Relaxed structures: Ba3SrNb2O9

In Ba3SrNb2O9, every Ba atom was replaced by Ca or Pb. Each began in the structure of Ba3SrNb2O9, and the atoms and the lattice relaxed within its symmetry.

Ba3SrNb2O9 (P-3m1), relaxed in SG4 (VASP):
{"group": "P-3m1", "cell": {"a": 5.896, "c": 7.745}, "sites": [["Ba", "1a", 0, 0, 0], ["Ba", "2d", "1/3", "2/3", 0.2812], ["Nb", "2d", "1/3", "2/3", 0.8317], ["O", "3e", 0, 0.5, 0], ["O", "6i", 0.1747, 0.3494, 0.7071], ["Sr", "1b", 0, 0, 0.5]]}

Ba3SrNb2O9 (P-3m1), relaxed in AM05 (Quantum ESPRESSO):
{"group": "P-3m1", "cell": {"a": 5.93, "c": 7.735}, "sites": [["Ba", "1a", 0, 0, 0], ["Ba", "2d", "1/3", "2/3", 0.2843], ["Nb", "2d", "1/3", "2/3", 0.8312], ["O", "3e", 0, 0.5, 0], ["O", "6i", 0.1755, 0.351, 0.7054], ["Sr", "1b", 0, 0, 0.5]]}

Ca3SrNb2O9 (P-3m1), unstable to distortion according to a learned potential, relaxed in HSE06 (our DFT code):
{"group": "P-3m1", "cell": {"a": 5.659, "c": 8.098}, "sites": [["Ca", "1a", 0, 0, 0], ["Ca", "2d", "1/3", "2/3", 0.2105], ["Nb", "2d", "1/3", "2/3", 0.8254], ["O", "3e", 0, 0.5, 0], ["O", "6i", 0.1658, 0.3316, 0.7223], ["Sr", "1b", 0, 0, 0.5]]}

Ca3SrNb2O9 (P-3m1), unstable to distortion according to a learned potential, relaxed in r2SCAN+rVV10 (our DFT code):
{"group": "P-3m1", "cell": {"a": 5.644, "c": 8.081}, "sites": [["Ca", "1a", 0, 0, 0], ["Ca", "2d", "1/3", "2/3", 0.2131], ["Nb", "2d", "1/3", "2/3", 0.8258], ["O", "3e", 0, 0.5, 0], ["O", "6i", 0.164, 0.328, 0.7228], ["Sr", "1b", 0, 0, 0.5]]}

Ca3SrNb2O9 (P-3m1), unstable to distortion according to a learned potential, relaxed in LDA (SIESTA):
{"group": "P-3m1", "cell": {"a": 5.56, "c": 8.027}, "sites": [["Ca", "1a", 0, 0, 0], ["Ca", "2d", "1/3", "2/3", 0.2124], ["Nb", "2d", "1/3", "2/3", 0.8267], ["O", "3e", 0, 0.5, 0], ["O", "6i", 0.1613, 0.3227, 0.724], ["Sr", "1b", 0, 0, 0.5]]}

Pb3SrNb2O9 (P-3m1), unstable to distortion according to a learned potential, relaxed in HSE06 (our DFT code):
{"group": "P-3m1", "cell": {"a": 5.836, "c": 8.043}, "sites": [["Nb", "2d", "1/3", "2/3", 0.8179], ["O", "3e", 0, 0.5, 0], ["O", "6i", 0.17, 0.34, 0.7185], ["Pb", "1a", 0, 0, 0], ["Pb", "2d", "1/3", "2/3", 0.2229], ["Sr", "1b", 0, 0, 0.5]]}

Pb3SrNb2O9 (P-3m1), unstable to distortion according to a learned potential, relaxed in r2SCAN (our DFT code):
{"group": "P-3m1", "cell": {"a": 5.841, "c": 8.047}, "sites": [["Nb", "2d", "1/3", "2/3", 0.818], ["O", "3e", 0, 0.5, 0], ["O", "6i", 0.1689, 0.3378, 0.7185], ["Pb", "1a", 0, 0, 0], ["Pb", "2d", "1/3", "2/3", 0.2246], ["Sr", "1b", 0, 0, 0.5]]}

Pb3SrNb2O9 (P-3m1), unstable to distortion according to a learned potential, relaxed in SG4 (VASP):
{"group": "P-3m1", "cell": {"a": 5.795, "c": 8.066}, "sites": [["Nb", "2d", "1/3", "2/3", 0.8201], ["O", "3e", 0, 0.5, 0], ["O", "6i", 0.1682, 0.3364, 0.7189], ["Pb", "1a", 0, 0, 0], ["Pb", "2d", "1/3", "2/3", 0.2247], ["Sr", "1b", 0, 0, 0.5]]}

Pb3SrNb2O9 (P-3m1), unstable to distortion according to a learned potential, relaxed in AM05 (Quantum ESPRESSO):
{"group": "P-3m1", "cell": {"a": 5.821, "c": 8.079}, "sites": [["Nb", "2d", "1/3", "2/3", 0.8184], ["O", "3e", 0, 0.5, 0], ["O", "6i", 0.1685, 0.337, 0.7183], ["Pb", "1a", 0, 0, 0], ["Pb", "2d", "1/3", "2/3", 0.2218], ["Sr", "1b", 0, 0, 0.5]]}

Pb3SrNb2O9 (P-3m1), unstable to distortion according to a learned potential, relaxed in r2SCAN+rVV10 (our DFT code):
{"group": "P-3m1", "cell": {"a": 5.814, "c": 7.999}, "sites": [["Nb", "2d", "1/3", "2/3", 0.8189], ["O", "3e", 0, 0.5, 0], ["O", "6i", 0.1682, 0.3365, 0.7184], ["Pb", "1a", 0, 0, 0], ["Pb", "2d", "1/3", "2/3", 0.2282], ["Sr", "1b", 0, 0, 0.5]]}

Pb3SrNb2O9 (P-3m1), unstable to distortion according to a learned potential, relaxed in LDA (SIESTA):
{"group": "P-3m1", "cell": {"a": 5.721, "c": 7.955}, "sites": [["Nb", "2d", "1/3", "2/3", 0.8228], ["O", "3e", 0, 0.5, 0], ["O", "6i", 0.166, 0.3321, 0.7191], ["Pb", "1a", 0, 0, 0], ["Pb", "2d", "1/3", "2/3", 0.2354], ["Sr", "1b", 0, 0, 0.5]]}

Pb3SrNb2O9 (P-3m1), held on the lattice of Ba3SrNb2O9, relaxed in HSE06 (our DFT code):
{"group": "P-3m1", "cell": {"a": 5.934, "c": 7.692}, "sites": [["Nb", "2d", "1/3", "2/3", 0.8142], ["O", "3e", 0, 0.5, 0], ["O", "6i", 0.1717, 0.3435, 0.7132], ["Pb", "1a", 0, 0, 0], ["Pb", "2d", "1/3", "2/3", 0.231], ["Sr", "1b", 0, 0, 0.5]]}

Pb3SrNb2O9 (P-3m1), held on the lattice of Ba3SrNb2O9, relaxed in PBEsol (our DFT code):
{"group": "P-3m1", "cell": {"a": 5.9, "c": 7.694}, "sites": [["Nb", "2d", "1/3", "2/3", 0.8157], ["O", "3e", 0, 0.5, 0], ["O", "6i", 0.1698, 0.3395, 0.7137], ["Pb", "1a", 0, 0, 0], ["Pb", "2d", "1/3", "2/3", 0.233], ["Sr", "1b", 0, 0, 0.5]]}

Pb3SrNb2O9 (P-3m1), held on the lattice of Ba3SrNb2O9, relaxed in r2SCAN (our DFT code):
{"group": "P-3m1", "cell": {"a": 5.957, "c": 7.644}, "sites": [["Nb", "2d", "1/3", "2/3", 0.8137], ["O", "3e", 0, 0.5, 0], ["O", "6i", 0.1711, 0.3421, 0.7125], ["Pb", "1a", 0, 0, 0], ["Pb", "2d", "1/3", "2/3", 0.2338], ["Sr", "1b", 0, 0, 0.5]]}

Pb3SrNb2O9 (P-3m1), held on the lattice of Ba3SrNb2O9, relaxed in r2SCAN+rVV10 (our DFT code):
{"group": "P-3m1", "cell": {"a": 5.943, "c": 7.571}, "sites": [["Nb", "2d", "1/3", "2/3", 0.8144], ["O", "3e", 0, 0.5, 0], ["O", "6i", 0.1707, 0.3415, 0.7119], ["Pb", "1a", 0, 0, 0], ["Pb", "2d", "1/3", "2/3", 0.2383], ["Sr", "1b", 0, 0, 0.5]]}

Pb3SrNb2O9 (P-3m1), held on the lattice of Ba3SrNb2O9, relaxed in LDA (SIESTA):
{"group": "P-3m1", "cell": {"a": 5.864, "c": 7.529}, "sites": [["Nb", "2d", "1/3", "2/3", 0.8189], ["O", "3e", 0, 0.5, 0], ["O", "6i", 0.1688, 0.3375, 0.7131], ["Pb", "1a", 0, 0, 0], ["Pb", "2d", "1/3", "2/3", 0.2457], ["Sr", "1b", 0, 0, 0.5]]}
